Relaxed structures: Sn4S3Se4Te

One point defect at a time was put into Sn4S3Se4Te: S vacancy (site 3 of 3); S-on-Se antisite (site 2 of 4); S-on-Sn antisite (next to 4 S and 2 Se). The perfect cell has 24 atoms. Its lattice was held, and the atoms relaxed.

A neutral S vacancy (site 3 of 3) in Sn4S3Se4Te (Pm), 24-atom cell, relaxed in r2SCAN+D3(BJ) (our DFT code):
23
Lattice="0 -7.612 0 -6.5603 -3.806 0.0496 0.094 3.806 -12.5495" pbc="T T T"
Sn -0.909 -1.905 -11.065
Sn -0.909 1.905 -11.065
Sn -4.248 -3.806 -10.963
Sn -4.252 0 -11.022
S -5.338 -5.723 -9.577
S -5.338 -1.889 -9.577
Te -2.005 -3.806 -9.187
Te -2.036 0 -9.226
Se -3.36 -5.705 -6.188
Se -3.36 -1.907 -6.188
S 0.015 -3.806 -6.143
S -0.374 0 -6.077
Sn -5.583 -5.536 -4.86
Sn -5.583 -2.076 -4.86
Sn -2.181 -3.806 -4.644
Sn -2.412 -7.612 -4.122
S -4.382 -3.806 -3.264
Se -0.808 -5.56 -3.042
Se -0.808 -2.052 -3.042
Se -3.235 -5.727 -0.06
Se -6.5 -3.806 -0.06
Se -3.235 -1.885 -0.06
Se -6.47 -7.612 -0.027

A neutral S vacancy (site 3 of 3) in Sn4S3Se4Te (Pm), 24-atom cell, relaxed in rVV10 (our DFT code):
23
Lattice="0 -7.7204 0 -6.7549 -3.8602 0.0599 0.1182 3.8602 -12.3118" pbc="T T T"
Sn -0.85 -1.931 -10.912
Sn -0.85 1.931 -10.912
Sn -4.319 0 -10.79
Sn -4.312 -3.86 -10.684
S -5.469 -5.819 -9.311
S -5.469 -1.901 -9.311
Te -2.049 0 -8.954
Te -2.01 -3.86 -8.878
Se -3.519 -5.785 -6.167
Se -3.519 -1.935 -6.167
S -0.023 -3.86 -6.085
S -0.383 0 -5.994
Sn -5.78 -5.634 -4.731
Sn -5.78 -2.086 -4.731
Sn -2.302 -3.86 -4.552
Sn -2.499 -7.72 -4.063
S -4.541 -3.86 -3.111
Se -0.911 -5.644 -2.89
Se -0.911 -2.076 -2.89
Se -6.619 -3.86 -0.155
Se -6.539 -7.72 -0.106
Se -3.301 -5.822 -0.128
Se -3.301 -1.898 -0.128

A neutral S vacancy (site 3 of 3) in Sn4S3Se4Te (Pm), 24-atom cell, relaxed in LDA (CP2K):
23
Lattice="0 -7.4624 0 -6.5567 -3.7312 0.0595 0.1168 3.7312 -12.0204" pbc="T T T"
Sn -0.824 -1.869 -10.661
Sn -0.824 1.869 -10.661
Sn -4.192 0 -10.529
Sn -4.191 -3.731 -10.441
S -5.309 -5.622 -9.087
S -5.309 -1.84 -9.087
Te -1.952 -3.731 -8.678
Te -1.982 0 -8.747
Se -3.404 -5.579 -6.026
Se -3.404 -1.883 -6.026
S -0.01 -3.731 -5.933
S -0.349 0 -5.852
Sn -5.596 -5.457 -4.581
Sn -5.596 -2.006 -4.581
Sn -2.219 -3.731 -4.44
Sn -2.426 -7.462 -4.055
S -4.402 -3.731 -3.014
Se -0.914 -5.479 -2.823
Se -0.914 -1.984 -2.823
Se -6.423 -3.731 -0.156
Se -6.364 -7.462 -0.11
Se -3.21 -5.626 -0.108
Se -3.21 -1.837 -0.108

A neutral S-on-Se antisite (site 2 of 4) in Sn4S3Se4Te (Pm), 24-atom cell, relaxed in r2SCAN+D3(BJ) (our DFT code):
24
Lattice="0 -7.612 0 -6.5603 -3.806 0.0496 0.094 3.806 -12.5495" pbc="T T T"
S -6.429 -3.806 -12.465
Sn -0.931 -1.891 -11.089
Sn -0.931 1.891 -11.089
Sn -4.287 -3.806 -11.014
Sn -4.271 0 -11.001
S -5.364 -5.707 -9.6
S -5.364 -1.905 -9.6
Te -2.029 -3.806 -9.233
Te -2.028 0 -9.216
Se -3.311 -5.713 -6.21
Se -3.311 -1.899 -6.21
S -0.014 -3.806 -6.063
S -0.019 0 -6.057
Sn -5.476 -5.71 -4.593
Sn -2.195 -3.806 -4.64
Sn -5.476 -1.902 -4.593
Sn -2.195 0 -4.626
S -4.362 -7.612 -3.19
S -4.358 -3.806 -3.197
Se -1.097 -5.701 -3.055
Se -1.097 -1.911 -3.055
Se -3.27 -5.703 -0.065
Se -6.513 -3.806 -0.07
Se -3.27 -1.909 -0.065

A neutral S-on-Se antisite (site 2 of 4) in Sn4S3Se4Te (Pm), 24-atom cell, relaxed in rVV10 (our DFT code):
24
Lattice="0 -7.7204 0 -6.7549 -3.8602 0.0599 0.1182 3.8602 -12.3118" pbc="T T T"
Sn -0.896 -1.917 -10.936
Sn -0.896 1.917 -10.936
Sn -4.371 -3.86 -10.765
Sn -4.352 0 -10.747
S -5.513 -5.787 -9.338
S -5.513 -1.934 -9.338
Te -2.049 -3.86 -8.946
Te -2.037 0 -8.936
Se -3.442 -5.798 -6.171
Se -3.442 -1.923 -6.171
S -0.025 -3.86 -6.012
S -0.033 0 -6
Sn -2.277 -3.86 -4.553
Sn -5.654 -5.791 -4.489
Sn -5.654 -1.929 -4.489
Sn -2.278 0 -4.524
S -4.497 -3.86 -3.061
S -4.506 -7.72 -3.049
Se -1.144 -5.777 -2.918
Se -1.144 -1.943 -2.918
Se -6.645 -3.86 -0.16
Se -3.363 -5.785 -0.129
Se -3.363 -1.935 -0.129
S -6.665 -7.72 0.007

A neutral S-on-Se antisite (site 2 of 4) in Sn4S3Se4Te (Pm), 24-atom cell, relaxed in LDA (CP2K):
24
Lattice="0 -7.4624 0 -6.5567 -3.7312 0.0595 0.1168 3.7312 -12.0204" pbc="T T T"
Sn -0.865 -1.855 -10.699
Sn -0.865 1.855 -10.699
Sn -4.235 -3.731 -10.526
Sn -4.219 0 -10.509
S -5.348 -5.593 -9.131
S -5.348 -1.869 -9.131
Te -1.985 -3.731 -8.755
Te -1.974 0 -8.745
Se -3.345 -5.604 -6
Se -3.345 -1.858 -6
S -0.027 -3.731 -5.858
S -0.036 0 -5.846
Sn -5.492 -5.598 -4.363
Sn -2.212 -3.731 -4.432
Sn -5.492 -1.864 -4.363
Sn -2.213 0 -4.403
S -4.375 -7.462 -2.952
S -4.367 -3.731 -2.963
Se -1.113 -5.584 -2.838
Se -1.113 -1.878 -2.838
Se -6.442 -3.731 -0.172
Se -3.261 -5.592 -0.132
Se -3.261 -1.871 -0.132
S -6.462 -7.462 -0.023

A neutral S-on-Sn antisite (next to 4 S and 2 Se) in Sn4S3Se4Te (Pm), 24-atom cell, relaxed in r2SCAN+D3(BJ) (our DFT code):
24
Lattice="0 -7.612 0 -6.5603 -3.806 0.0496 0.094 3.806 -12.5495" pbc="T T T"
Sn -0.812 -1.903 -11.099
Sn -0.816 1.903 -11.07
Sn -4.146 -3.805 -11.036
Sn -4.146 -0.001 -11.036
S -5.226 -5.709 -9.628
S -5.24 -1.903 -9.616
Te -1.917 -3.783 -9.223
Te -1.917 -0.023 -9.223
Se -3.181 -5.709 -6.373
Se -3.688 -1.903 -6.137
S -0.198 -3.544 -6.018
S -0.198 -0.262 -6.018
S -6.112 -5.709 -4.876
Sn -2.448 -7.547 -4.69
Sn -2.448 -3.871 -4.69
Sn -5.31 -1.903 -4.06
Se -1.103 -1.903 -3.205
Se -1.146 -5.709 -3.11
S -4.291 -7.575 -3.012
S -4.291 -3.843 -3.012
Se -6.404 -7.607 -0.08
Se -3.143 -5.709 -0.08
Se -6.404 -3.811 -0.08
Se -3.105 -1.903 -0.079

A neutral S-on-Sn antisite (next to 4 S and 2 Se) in Sn4S3Se4Te (Pm), 24-atom cell, relaxed in rVV10 (our DFT code):
24
Lattice="0 -7.7204 0 -6.7549 -3.8602 0.0599 0.1182 3.8602 -12.3118" pbc="T T T"
Sn -0.774 -1.93 -10.942
Sn -0.786 1.93 -10.896
Sn -4.226 -3.858 -10.807
Sn -4.226 -0.002 -10.807
S -5.355 -5.79 -9.383
S -5.375 -1.93 -9.363
Te -1.945 -3.81 -8.938
Te -1.945 -0.051 -8.938
Se -3.322 -5.79 -6.294
Se -3.76 -1.93 -6.108
S -0.173 -3.595 -5.943
S -0.173 -0.265 -5.943
S -6.26 -5.79 -4.763
Sn -2.537 -7.669 -4.551
Sn -2.537 -3.911 -4.551
Sn -5.532 -1.93 -4.038
Se -1.205 -5.79 -2.951
Se -1.166 -1.93 -3.023
S -4.484 -7.688 -2.903
S -4.484 -3.893 -2.903
Se -6.549 -7.711 -0.167
Se -3.226 -5.79 -0.16
Se -6.549 -3.87 -0.167
Se -3.171 -1.93 -0.169

A neutral S-on-Sn antisite (next to 4 S and 2 Se) in Sn4S3Se4Te (Pm), 24-atom cell, relaxed in LDA (CP2K):
24
Lattice="0 -7.4624 0 -6.5567 -3.7312 0.0595 0.1168 3.7312 -12.0204" pbc="T T T"
Sn -0.837 -1.866 -10.652
Sn -0.839 1.866 -10.674
Sn -4.192 -3.732 -10.491
Sn -4.192 0.001 -10.491
S -5.313 -5.597 -9.1
S -5.317 -1.866 -9.103
Te -1.952 -3.747 -8.701
Te -1.952 0.016 -8.701
Se -3.448 -5.597 -5.997
Se -3.386 -1.866 -6.016
S -0.015 -3.631 -5.821
S -0.015 -0.1 -5.821
S -5.532 -5.597 -4.396
Sn -2.251 -3.727 -4.436
Sn -5.514 -1.866 -4.376
Sn -2.251 -0.004 -4.436
S -4.435 -7.397 -3.02
S -4.435 -3.796 -3.02
Se -1.139 -5.597 -2.882
Se -1.092 -1.866 -2.882
Se -6.424 -7.471 -0.141
Se -3.217 -5.597 -0.092
Se -6.424 -3.723 -0.141
Se -3.223 -1.866 -0.121
